HfRuB (P-62m)

HfRuB was built from HfFeB (P-62m; itself made from TaFeB by substitution) by replacing Fe by Ru.

PBEsol: plane-wave DFT (VASP), gave the structure
MACE-MPA-0: machine-learned potential, relaxed for itself

Computing times, on virtual CPUs of a shared server
Method | k-points | One run
PBEsol (VASP) | 6×6×10 | not given
r2SCAN (GPAW) | 6×6×10 | 4.2 min on 8 CPUs
MACE-MPA-0 | n/a | under 1 s on 1 CPU
One run is the wall time to compute the 9-atom cell from scratch, at fixed geometry with those k-points, plus any analysis of its bands, orbitals and charges, which differs between methods.

The density of states is a broadened average over interpolated bands, and can be 20% or more from the value at the Fermi level itself.

The crystal is hexagonal, P-62m (No. 189), with a = 6.463 Å, c = 3.157 Å. Its sites are B 2c (1/3, 2/3, 0), 1b (0, 0, 1/2); Ru 3f (0, 0.7540, 0); Hf 3g (0, 0.4090, 1/2).

Formation energy (eV/atom): PBEsol gives −0.787, MACE-MPA-0 gives −0.743
Volume per atom (Å³): PBEsol gives 12.69, MACE-MPA-0 gives 13.21
Bulk modulus (GPa): MACE-MPA-0 gives 216
Density of states at E_F (states/eV per atom): PBEsol gives 0.25

It has no band gap in PBEsol, and the states at the Fermi level are mainly Ru d and Hf d.

At 0 K, MACE-MPA-0 finds no imaginary vibration in a supercell of 18 atoms.